Relaxed structures from a DFT study of interstitial Al in HfO2 (Pca21)

They can include metastable forms and reference structures, such as a clean host or a free molecule. Learned potentials proposed many of the starting structures, and made any amorphous part.

A periodic cell (AlHf32O64, net moment 1 μB), relaxed in DD-RSH-CAM:
97
Lattice="10.4923 0 0 5.2462 -10.0601 0 5.2462 0 -10.1175" pbc="T T T"
Hf 18.512 -6.251 -10.09
Hf 13.295 -6.226 -10.086
Hf 15.947 -3.851 -10.095
Hf 8.064 -1.157 -10.115
Hf 13.319 -1.156 -10.086
O 14.534 -9.89 -8.888
O 19.913 -9.773 -8.865
O 9.281 -4.828 -8.874
O 6.687 -0.148 -8.886
O 17.188 -5.184 -8.842
O 11.959 -5.12 -8.847
O 14.548 -4.831 -8.842
O 11.846 -0.189 -8.842
O 11.138 -7.676 -8.502
O 16.426 -7.722 -8.518
O 13.764 -7.206 -8.288
O 11.213 -2.858 -8.278
O 5.995 -2.843 -8.297
O 8.587 -2.182 -8.314
O 13.861 -2.098 -8.299
O 8.606 -7.323 -8.212
Hf 15.518 -6.181 -7.566
Hf 10.412 -5.935 -7.608
Hf 7.693 -3.844 -7.564
Hf 13.009 -3.772 -7.564
Hf 10.281 -1.167 -7.579
Hf 12.834 -8.918 -7.487
Al 9.867 -8.526 -7.537
Hf 5.179 -1.126 -7.537
Hf 17.722 -8.868 -7.434
O 8.998 -9.836 -6.39
O 14.334 -9.912 -6.315
O 6.475 -5.263 -6.329
O 11.756 -5.196 -6.297
O 9.135 -4.857 -6.328
O 14.35 -4.823 -6.311
O 6.636 -0.492 -6.179
O 11.706 -0.35 -6.225
O 9.84 -7.322 -6.03
O 15.029 -7.182 -5.78
O 4.568 -2.172 -5.768
O 9.8 -2.229 -5.779
O 12.47 -7.929 -5.711
O 7.228 -2.991 -5.705
O 12.458 -2.894 -5.739
O 7.138 -7.895 -5.636
Hf 10.793 -9.012 -5.083
Hf 8.074 -6.2 -5.061
Hf 15.868 -8.913 -5.048
Hf 13.327 -6.209 -5.026
Hf 5.447 -3.868 -5.04
Hf 10.715 -3.847 -5.004
Hf 8.113 -1.258 -5.001
Hf 13.307 -1.187 -5.044
O 9.318 -9.919 -3.837
O 14.542 -9.939 -3.774
O 6.702 -5.254 -3.787
O 11.947 -5.219 -3.766
O 9.324 -4.889 -3.8
O 14.565 -4.871 -3.779
O 11.931 -0.195 -3.784
O 6.7 -0.224 -3.739
O 11.248 -7.885 -3.279
O 8.648 -7.236 -3.34
O 13.869 -7.232 -3.271
O 5.952 -7.926 -3.188
O 5.985 -2.89 -3.228
O 11.24 -2.872 -3.233
O 3.365 -2.2 -3.237
O 8.639 -2.24 -3.195
Hf 7.743 -8.889 -2.592
Hf 12.96 -8.89 -2.526
Hf 5.095 -6.225 -2.509
Hf 10.361 -6.235 -2.518
Hf 7.725 -3.893 -2.501
Hf 12.989 -3.871 -2.492
Hf 5.108 -1.189 -2.535
Hf 10.358 -1.203 -2.509
O 9.104 -9.882 -1.307
O 14.367 -9.884 -1.265
O 1.275 -0.215 -1.297
O 6.463 -5.206 -1.242
O 11.721 -5.233 -1.238
O 3.838 -4.876 -1.243
O 9.097 -4.859 -1.25
O 6.486 -0.196 -1.25
O 7.189 -7.874 -0.792
O 12.402 -7.89 -0.77
O 4.504 -7.223 -0.751
O 9.754 -7.226 -0.77
O 1.936 -2.86 -0.716
O 7.191 -2.833 -0.702
O 4.557 -2.167 -0.728
O 9.812 -2.159 -0.686
Hf 5.477 -8.892 -0.162
Hf 10.631 -8.909 -0.048
Hf 5.446 -3.816 -0.004

A periodic cell (AlHf32O64, charge -1), relaxed in DD-RSH-CAM:
97
Lattice="10.4923 0 0 5.2462 -10.0601 0 5.2462 0 -10.1175" pbc="T T T"
Al 13.789 -8.538 -10.075
Hf 10.592 -3.783 -10.09
Hf 15.912 -3.831 -10.089
Hf 7.967 -1.121 -10.069
Hf 10.821 -8.939 -10.006
Hf 16.485 -8.747 -9.976
Hf 18.608 -6.372 -9.979
O 19.817 -9.928 -8.856
O 14.636 -9.821 -8.946
O 17.13 -5.301 -8.857
O 11.872 -5.182 -8.807
O 9.28 -4.83 -8.826
O 14.478 -4.842 -8.844
O 11.923 -0.307 -8.794
O 6.512 -0.493 -8.714
O 13.776 -7.308 -8.544
O 11.177 -2.873 -8.28
O 8.58 -2.171 -8.297
O 13.833 -2.217 -8.32
O 11.149 -7.924 -8.234
O 5.919 -2.998 -8.224
O 8.608 -7.084 -8.098
O 16.392 -7.93 -8.045
Hf 12.851 -8.999 -7.625
Hf 18.248 -8.865 -7.622
Hf 15.55 -6.185 -7.57
Hf 7.699 -3.888 -7.58
Hf 10.34 -1.152 -7.599
Hf 10.343 -6.175 -7.511
Hf 12.919 -3.822 -7.53
Hf 5.032 -1.256 -7.537
O 14.33 -9.901 -6.388
O 9.107 -9.925 -6.329
O 6.45 -5.244 -6.306
O 11.704 -5.187 -6.265
O 14.31 -4.863 -6.317
O 9.088 -4.829 -6.282
O 6.465 -0.227 -6.288
O 11.718 -0.185 -6.331
O 12.398 -7.872 -5.84
O 14.99 -7.195 -5.823
O 7.165 -2.888 -5.761
O 12.399 -2.846 -5.766
O 9.794 -2.174 -5.77
O 7.21 -7.919 -5.657
O 9.804 -7.189 -5.747
O 4.509 -2.227 -5.724
Hf 10.667 -8.894 -5.099
Hf 15.904 -8.867 -5.138
Hf 8.048 -1.187 -5.088
Hf 8.077 -6.211 -5.014
Hf 13.273 -6.222 -5.038
Hf 5.424 -3.883 -5.02
Hf 10.647 -3.845 -4.992
Hf 13.279 -1.177 -5.049
O 14.523 -9.874 -3.865
O 9.263 -9.871 -3.814
O 6.686 -5.196 -3.755
O 14.548 -4.853 -3.767
O 6.648 -0.205 -3.8
O 11.86 -0.199 -3.84
O 11.938 -5.222 -3.744
O 9.331 -4.873 -3.745
O 11.214 -7.894 -3.394
O 5.927 -7.87 -3.295
O 13.881 -7.228 -3.316
O 8.583 -2.171 -3.276
O 8.639 -7.204 -3.241
O 5.944 -2.822 -3.228
O 11.212 -2.833 -3.244
O 3.325 -2.147 -3.215
Hf 7.651 -8.87 -2.702
Hf 12.969 -8.901 -2.624
Hf 10.426 -6.285 -2.465
Hf 5.058 -6.215 -2.48
Hf 12.934 -3.853 -2.46
Hf 7.696 -3.808 -2.518
Hf 5.054 -1.14 -2.501
Hf 10.314 -1.141 -2.543
O 14.312 -9.88 -1.336
O 8.93 -9.776 -1.305
O 11.612 -5.086 -1.268
O 9.065 -4.829 -1.266
O 1.192 -0.151 -1.304
O 6.525 -0.124 -1.259
O 12.264 -7.544 -1.17
O 6.401 -5.12 -1.238
O 3.807 -4.881 -1.233
O 7.245 -7.679 -0.904
O 4.594 -7.252 -0.665
O 1.89 -2.819 -0.689
O 7.152 -2.832 -0.699
O 9.783 -2.169 -0.744
O 4.514 -2.105 -0.726
O 9.761 -7.307 -0.589
Hf 7.959 -5.94 -0.006
Hf 8.094 -1.135 -0.004

A periodic cell (AlHf32O64, charge +2, net moment 1 μB), relaxed in DD-RSH-CAM:
97
Lattice="10.4923 0 0 5.2462 -10.0601 0 5.2462 0 -10.1175" pbc="T T T"
Hf 18.537 -6.3 -10.06
Hf 13.324 -6.215 -10.095
Hf 10.677 -3.842 -10.111
Hf 13.323 -1.167 -10.086
O 14.549 -4.831 -8.853
O 6.798 -0.146 -8.867
O 14.582 -9.868 -8.845
O 20.026 -9.899 -8.837
O 11.927 -5.2 -8.844
O 17.207 -5.211 -8.824
O 9.288 -4.889 -8.849
O 11.856 -0.206 -8.849
O 16.394 -7.694 -8.562
O 6.01 -2.896 -8.363
O 8.612 -2.236 -8.385
O 11.137 -7.845 -8.33
O 13.778 -7.169 -8.289
O 11.201 -2.883 -8.296
O 13.849 -2.168 -8.318
O 8.611 -7.427 -8.203
Hf 15.542 -6.143 -7.569
Hf 10.402 -6.026 -7.597
Hf 7.724 -3.871 -7.585
Hf 12.962 -3.831 -7.572
Hf 5.104 -1.34 -7.568
Hf 10.248 -1.237 -7.568
Hf 12.966 -8.866 -7.536
Al 9.795 -8.687 -7.453
Hf 17.601 -8.85 -7.418
O 11.173 -9.746 -6.589
O 8.758 -9.856 -6.505
O 14.1 -10.031 -6.298
O 6.473 -5.17 -6.301
O 11.734 -5.205 -6.297
O 9.11 -4.908 -6.315
O 14.347 -4.794 -6.304
O 11.537 -0.307 -6.188
O 9.828 -7.397 -6.04
O 7.069 -2.713 -5.915
O 15.017 -7.164 -5.807
O 12.422 -2.863 -5.789
O 9.746 -2.295 -5.788
O 4.534 -2.137 -5.782
O 12.457 -7.859 -5.688
O 7.113 -7.848 -5.622
Hf 13.252 -1.158 -5.076
Hf 15.853 -8.845 -4.986
Hf 8.055 -6.191 -5.032
Hf 13.348 -6.196 -5.019
Hf 10.73 -3.862 -4.999
Hf 5.424 -3.843 -5.036
Hf 8.124 -1.322 -4.907
Hf 10.715 -8.729 -4.78
O 6.717 -0.15 -3.892
O 9.329 -9.929 -3.843
O 6.724 -5.219 -3.78
O 11.964 -5.221 -3.754
O 9.322 -4.88 -3.782
O 14.601 -4.857 -3.757
O 11.968 -0.169 -3.76
O 14.587 -9.963 -3.741
O 8.814 -7.33 -3.444
O 13.947 -7.265 -3.283
O 11.277 -2.871 -3.251
O 6.08 -2.825 -3.314
O 3.4 -2.216 -3.287
O 6.036 -7.879 -3.179
O 8.688 -2.248 -3.196
O 11.351 -7.846 -3.11
Hf 7.77 -8.882 -2.564
Hf 5.109 -1.215 -2.555
Hf 13.063 -8.921 -2.502
Hf 5.113 -6.221 -2.473
Hf 10.381 -6.164 -2.472
Hf 7.739 -3.886 -2.47
Hf 13.027 -3.863 -2.486
Hf 10.426 -1.215 -2.48
O 9.148 -9.889 -1.304
O 9.134 -4.863 -1.256
O 1.314 -0.209 -1.28
O 6.538 -0.228 -1.319
O 14.419 -9.894 -1.228
O 6.497 -5.199 -1.243
O 11.762 -5.249 -1.222
O 3.858 -4.898 -1.225
O 7.216 -7.877 -0.754
O 9.765 -7.231 -0.789
O 4.571 -2.201 -0.786
O 12.475 -7.954 -0.727
O 4.565 -7.231 -0.697
O 7.194 -2.851 -0.695
O 1.939 -2.847 -0.747
O 9.819 -2.183 -0.697
Hf 5.52 -8.924 -0.098
Hf 10.675 -8.919 -0.085
Hf 10.721 -3.869 -0.005
Hf 2.843 -1.163 -0.004

A periodic cell (AlHf32O64, atomic moments summing to 0.8 μB), relaxed in r2SCAN:
97
Lattice="10.4923 0 0 5.2462 -10.0601 0 5.2462 0 -10.1175" pbc="T T T"
Al 13.739 -8.523 -10.061
Hf 18.586 -6.174 -10.101
Hf 10.602 -3.773 -10.098
Hf 15.919 -3.848 -10.098
Hf 13.333 -1.169 -10.114
Hf 7.942 -1.127 -10.066
Hf 10.776 -8.915 -10.018
Hf 16.385 -8.867 -9.965
O 14.613 -9.837 -8.92
O 17.131 -5.273 -8.86
O 14.468 -4.846 -8.862
O 19.762 -9.903 -8.85
O 11.845 -5.207 -8.827
O 9.254 -4.815 -8.844
O 11.902 -0.357 -8.763
O 6.48 -0.499 -8.715
O 13.762 -7.312 -8.543
O 8.57 -7.182 -8.304
O 11.142 -2.898 -8.261
O 8.541 -2.175 -8.286
O 13.798 -2.228 -8.299
O 11.13 -7.932 -8.234
O 16.461 -7.899 -8.163
O 5.882 -2.995 -8.227
Hf 12.81 -9.014 -7.623
Hf 18.226 -8.914 -7.582
Hf 10.276 -6.206 -7.563
Hf 15.529 -6.2 -7.599
Hf 7.663 -3.873 -7.571
Hf 10.301 -1.186 -7.579
Hf 12.887 -3.851 -7.538
Hf 4.999 -1.257 -7.538
O 14.287 -9.912 -6.369
O 9.068 -9.931 -6.307
O 6.414 -5.267 -6.32
O 11.661 -5.233 -6.297
O 9.044 -4.862 -6.311
O 14.285 -4.881 -6.334
O 6.418 -0.231 -6.272
O 11.68 -0.206 -6.316
O 14.968 -7.235 -5.864
O 12.368 -7.896 -5.798
O 9.748 -7.229 -5.793
O 12.377 -2.88 -5.752
O 9.761 -2.194 -5.759
O 7.168 -7.93 -5.708
O 7.139 -2.895 -5.746
O 4.49 -2.235 -5.718
Hf 10.649 -8.893 -5.057
Hf 15.866 -8.894 -5.128
Hf 13.253 -6.235 -5.053
Hf 8.013 -1.192 -5.065
Hf 8.025 -6.224 -5.043
Hf 5.394 -3.897 -5.037
Hf 10.622 -3.873 -5.027
Hf 13.257 -1.205 -5.044
O 9.241 -9.878 -3.798
O 14.504 -9.873 -3.838
O 6.651 -5.216 -3.775
O 11.887 -5.242 -3.773
O 9.277 -4.867 -3.778
O 14.51 -4.85 -3.783
O 6.63 -0.205 -3.781
O 11.841 -0.228 -3.83
O 5.916 -7.879 -3.317
O 11.196 -7.897 -3.287
O 8.604 -7.216 -3.271
O 13.843 -7.22 -3.291
O 11.169 -2.863 -3.237
O 5.917 -2.834 -3.225
O 3.297 -2.156 -3.205
O 8.553 -2.161 -3.243
Hf 7.633 -8.892 -2.699
Hf 12.973 -8.912 -2.583
Hf 5.063 -6.225 -2.504
Hf 10.34 -6.245 -2.509
Hf 12.901 -3.852 -2.516
Hf 7.663 -3.817 -2.54
Hf 5.04 -1.155 -2.502
Hf 10.297 -1.155 -2.53
O 14.322 -9.876 -1.298
O 8.946 -9.767 -1.283
O 11.668 -5.194 -1.256
O 6.398 -5.12 -1.266
O 3.811 -4.819 -1.258
O 9.083 -4.813 -1.293
O 1.184 -0.153 -1.297
O 6.515 -0.196 -1.252
O 7.217 -7.669 -0.916
O 12.447 -7.735 -0.915
O 4.601 -7.201 -0.693
O 7.155 -2.859 -0.681
O 1.881 -2.845 -0.705
O 9.787 -2.175 -0.715
O 4.507 -2.094 -0.703
O 9.77 -7.309 -0.617
Hf 7.948 -5.923 -0.027
